Relaxed structures: RbLaHfZrO6

Shear strain was applied to RbLaHfZrO6 between [010] and [001]. The strain is the decrease of the right angle between them, in hundredths of a radian. Indices refer to the conventional cell of the ordered crystal (Cm). Only the atoms relaxed in the strained cells.

RbLaHfZrO6 (Cm), unstable to distortion according to a learned potential, relaxed in PBE (VASP):
{"group": "Cm", "cell": {"a": 5.91, "b": 5.863, "c": 8.352, "beta": 90.02}, "sites": [["Hf", "2a", 0.0004, 0.5, 0.7527], ["La", "2a", 0.4579, 0.5, 0.0024], ["O", "2a", 0.0071, 0.5, 0.5048], ["O", "2a", 0.0312, 0.5, 0.0015], ["O", "4b", 0.2635, 0.2545, 0.7833], ["O", "4b", 0.2651, 0.2555, 0.2197], ["Rb", "2a", 0.0035, 0, 0.5052], ["Zr", "2a", 0.0005, 0.5, 0.2564]]}

RbLaHfZrO6 (Cm), +1.5% shear strain between [010] and [001], relaxed in PBE (VASP):
10
Lattice="2.9313 0.021 2.955 2.9313 0.023 -2.955 0.0626 8.3525 0" pbc="T T T"
Rb 2.964 4.243 -2.934
O 1.441 1.841 -1.391
O 4.437 1.873 -1.386
O 1.492 6.551 -1.396
O 4.476 6.579 -1.4
Zr 2.941 2.164 0.003
O 2.964 4.238 0.042
Hf 2.987 6.309 0.003
O 2.922 0.035 0.184
La 2.941 0.041 2.707

RbLaHfZrO6 (Cm), +3% shear strain between [010] and [001], relaxed in PBE (VASP):
10
Lattice="2.9313 0.043 2.955 2.9313 0.045 -2.955 0.1253 8.3525 0" pbc="T T T"
Rb 2.997 4.266 -2.934
O 1.448 1.845 -1.395
O 4.443 1.911 -1.384
O 1.546 6.558 -1.394
O 4.529 6.615 -1.403
Zr 2.95 2.186 0.003
O 2.996 4.26 0.043
Hf 3.043 6.331 0.003
O 2.908 0.056 0.185
La 2.957 0.065 2.708

RbLaHfZrO6 (Cm), +4.5% shear strain between [010] and [001], relaxed in PBE (VASP):
10
Lattice="2.9313 0.065 2.955 2.9313 0.0669 -2.955 0.1879 8.3525 0" pbc="T T T"
Rb 3.036 4.298 -2.929
O 1.454 1.844 -1.409
O 4.427 1.951 -1.404
O 1.586 6.569 -1.391
O 4.549 6.635 -1.422
Zr 2.977 2.209 0.006
O 3.02 4.278 0.047
Hf 3.11 6.353 0.012
O 2.813 0.074 0.174
La 3.097 0.103 2.75
